Relaxed structures: WP2

The amount of V in WP2 was varied, by putting it in place of one W atom in cells of 36, 18 and 12 atoms. In each cell the atoms and the lattice relaxed.

V substituting for W in WP2 (C2/m), 8.33% V, relaxed in r2SCAN:
36
Lattice="-0.6018 4.7795 -6.4923 -0.6018 -4.7795 -6.4923 -8.4842 0 -0.0195" pbc="T T T"
P -6.684 0 -12.339
V -9.098 0 -11.669
P -8.363 -1.553 -9.951
P -8.363 1.553 -9.951
P -4.094 0 -9.912
P -6.196 -1.592 -9.585
P -1.91 0 -9.617
P -6.196 1.592 -9.585
W -5.436 -3.186 -7.841
W -1.192 -1.593 -7.835
W -5.432 0 -7.844
W -1.192 1.593 -7.835
W -5.436 3.186 -7.841
P -7.876 0 -7.153
P -7.879 -3.193 -7.124
P -3.632 -1.596 -7.143
P -3.632 1.596 -7.143
P -7.879 3.193 -7.124
P -6.052 -1.592 -5.86
P -1.814 0 -5.861
P -6.052 1.592 -5.86
P -1.793 -3.206 -5.846
P -1.793 3.206 -5.846
W -4.255 -3.188 -5.163
W -8.494 -1.588 -5.175
W -4.252 0 -5.159
W -8.494 1.588 -5.175
W -4.255 3.188 -5.163
P -3.501 -1.596 -3.419
P -7.746 0 -3.424
P -3.501 1.596 -3.419
P -1.334 -1.593 -3.078
P -5.584 0 -3.088
P -1.334 1.593 -3.078
W -0.595 0 -1.322
P -3.04 0 -0.647

V substituting for W in WP2 (C2/m), 8.33% V, relaxed in PBEsol:
36
Lattice="-0.6006 4.7105 -6.4778 -0.6006 -4.7105 -6.4778 -8.4606 0 -0.0201" pbc="T T T"
P -6.686 0 -12.296
V -9.077 0 -11.647
P -8.345 -1.525 -9.93
P -4.086 0 -9.885
P -8.345 1.525 -9.93
P -6.177 -1.57 -9.568
P -1.902 0 -9.604
P -6.177 1.57 -9.568
W -5.422 -3.141 -7.821
W -1.187 -1.57 -7.816
W -5.415 0 -7.824
W -1.187 1.57 -7.816
W -5.422 3.141 -7.821
P -7.84 0 -7.152
P -7.845 -3.151 -7.119
P -3.607 -1.574 -7.139
P -3.607 1.574 -7.139
P -7.845 3.151 -7.119
P -1.8 -3.166 -5.816
P -6.049 -1.569 -5.835
P -1.822 0 -5.836
P -6.049 1.569 -5.835
P -1.8 3.166 -5.816
W -4.244 -3.142 -5.153
W -8.473 -1.567 -5.166
W -4.241 0 -5.151
W -8.473 1.567 -5.166
W -4.244 3.142 -5.153
P -3.495 -1.574 -3.407
P -7.727 0 -3.413
P -3.495 1.574 -3.407
P -1.327 -1.57 -3.076
P -5.565 0 -3.087
P -1.327 1.57 -3.076
W -0.591 0 -1.318
P -3.017 0 -0.656

V substituting for W in WP2 (C2/m), 16.7% V, relaxed in r2SCAN:
18
Lattice="4.2403 -4.7712 0.0168 4.2403 4.7712 0.0168 -3.6281 0 6.4542" pbc="T T T"
P 3.053 -3.202 0.665
P 3 0 0.662
P 3.053 3.202 0.665
W 4.835 -1.584 1.347
V 0.596 0 1.332
W 4.835 1.584 1.347
P 1.331 -1.553 3.044
P 1.331 1.553 3.044
P 5.597 0 3.094
P 3.502 -1.589 3.42
P -0.702 0 3.36
P 3.502 1.589 3.42
W 0.015 -1.59 5.136
W 0.015 1.59 5.136
W 4.256 0 5.171
P 1.813 0 5.835
P 1.82 -3.184 5.857
P 1.82 3.184 5.857

V substituting for W in WP2 (C2/m), 16.7% V, relaxed in PBEsol:
18
Lattice="4.2283 -4.6947 0.0179 4.2283 4.6947 0.0179 -3.6163 0 6.4405" pbc="T T T"
P 3.031 -3.156 0.68
P 2.973 0 0.675
P 3.031 3.156 0.68
W 4.819 -1.56 1.344
V 0.589 0 1.326
W 4.819 1.56 1.344
P 1.326 -1.523 3.038
P 1.326 1.523 3.038
P 5.58 0 3.095
P -0.697 0 3.344
P 3.495 -1.564 3.409
P 3.495 1.564 3.409
W 0.019 -1.564 5.127
W 0.019 1.564 5.127
W 4.25 0 5.163
P 1.832 -3.136 5.838
P 1.826 0 5.812
P 1.832 3.136 5.838

V substituting for W in WP2 (C2/m), 25% V, relaxed in r2SCAN:
12
Lattice="-4.2398 1.589 -0.0231 0.0002 6.3567 -0.0015 -0.6209 -1.5877 -6.4447" pbc="T T T"
P -1.841 -0.014 -5.801
P -1.803 3.201 -5.795
W -4.256 3.175 -5.149
V -4.262 6.36 -5.145
P -3.523 1.55 -3.434
P -3.515 4.808 -3.435
P -1.349 1.587 -3.057
P -1.332 4.768 -3.094
W -0.602 0.001 -1.312
W -0.606 3.18 -1.326
P -3.034 3.168 -0.623
P -3.04 6.364 -0.645

V substituting for W in WP2 (C2/m), 25% V, relaxed in PBEsol:
12
Lattice="-4.2274 1.5611 -0.025 0.0003 6.2454 -0.0022 -0.6218 -1.5592 -6.4344" pbc="T T T"
P -1.856 -0.019 -5.774
P -1.814 3.151 -5.774
W -4.25 3.12 -5.143
V -4.257 6.25 -5.142
P -3.516 1.517 -3.43
P -3.508 4.728 -3.43
P -1.345 1.561 -3.058
P -1.326 4.685 -3.099
W -0.596 0 -1.312
W -0.6 3.124 -1.324
P -3.014 6.257 -0.652
P -3.01 3.109 -0.633
